Relaxed structures: NbRuRhPt

One point defect at a time was put into NbRuRhPt: Ru vacancy; Rh vacancy. The perfect cell has 32 atoms. Its lattice was held, and the atoms relaxed.

A neutral Ru vacancy in NbRuRhPt (Pmmm), 32-atom cell, relaxed in r2SCAN:
{"group": "Fmmm", "cell": {"a": 7.974, "b": 15.261, "c": 15.528}, "sites": [["Nb", "16m", 0, 0.1231, 0.1233], ["Nb", "16m", 0, 0.1256, 0.3747], ["Pt", "16k", 0.25, 0.1253, 0.25], ["Pt", "16o", 0.2495, 0.1247, 0.5], ["Rh", "16j", 0.25, 0.25, 0.125], ["Rh", "16n", 0.2479, 0, 0.3751], ["Ru", "4b", 0, 0, 0.5], ["Ru", "8c", 0, 0.25, 0.25], ["Ru", "8h", 0, 0.2473, 0], ["Ru", "8i", 0, 0, 0.2479]]}

A neutral Ru vacancy in NbRuRhPt (Pmmm), 32-atom cell, relaxed in PBEsol:
{"group": "Fmmm", "cell": {"a": 7.924, "b": 15.188, "c": 15.447}, "sites": [["Nb", "16m", 0, 0.1229, 0.3768], ["Nb", "16m", 0, 0.1256, 0.1253], ["Pt", "16k", 0.25, 0.1253, 0.25], ["Pt", "16o", 0.2492, 0.1247, 0], ["Rh", "16j", 0.25, 0.25, 0.125], ["Rh", "16n", 0.2478, 0, 0.125], ["Ru", "4a", 0, 0, 0], ["Ru", "8c", 0, 0.25, 0.25], ["Ru", "8h", 0, 0.2476, 0.5], ["Ru", "8i", 0, 0, 0.2518]]}

A neutral Rh vacancy in NbRuRhPt (Pmmm), 32-atom cell, relaxed in r2SCAN:
{"group": "Fmmm", "cell": {"a": 7.974, "b": 15.261, "c": 15.528}, "sites": [["Nb", "16k", 0.25, 0.1264, 0.25], ["Nb", "16o", 0.2447, 0.1215, 0], ["Pt", "16m", 0, 0.1247, 0.1249], ["Pt", "16m", 0, 0.1252, 0.3748], ["Rh", "4b", 0, 0, 0.5], ["Rh", "8c", 0, 0.25, 0.25], ["Rh", "8h", 0, 0.2499, 0], ["Rh", "8i", 0, 0, 0.2495], ["Ru", "16j", 0.25, 0.25, 0.1245], ["Ru", "16n", 0.2474, 0, 0.1239]]}

A neutral Rh vacancy in NbRuRhPt (Pmmm), 32-atom cell, relaxed in PBEsol:
{"group": "Fmmm", "cell": {"a": 7.924, "b": 15.188, "c": 15.447}, "sites": [["Nb", "16k", 0.25, 0.1261, 0.25], ["Nb", "16o", 0.2448, 0.1216, 0], ["Pt", "16m", 0, 0.1246, 0.125], ["Pt", "16m", 0, 0.1253, 0.3749], ["Rh", "4b", 0, 0, 0.5], ["Rh", "8c", 0, 0.25, 0.25], ["Rh", "8h", 0, 0.25, 0.5], ["Rh", "8i", 0, 0, 0.2495], ["Ru", "16j", 0.25, 0.25, 0.1243], ["Ru", "16n", 0.2478, 0, 0.1242]]}
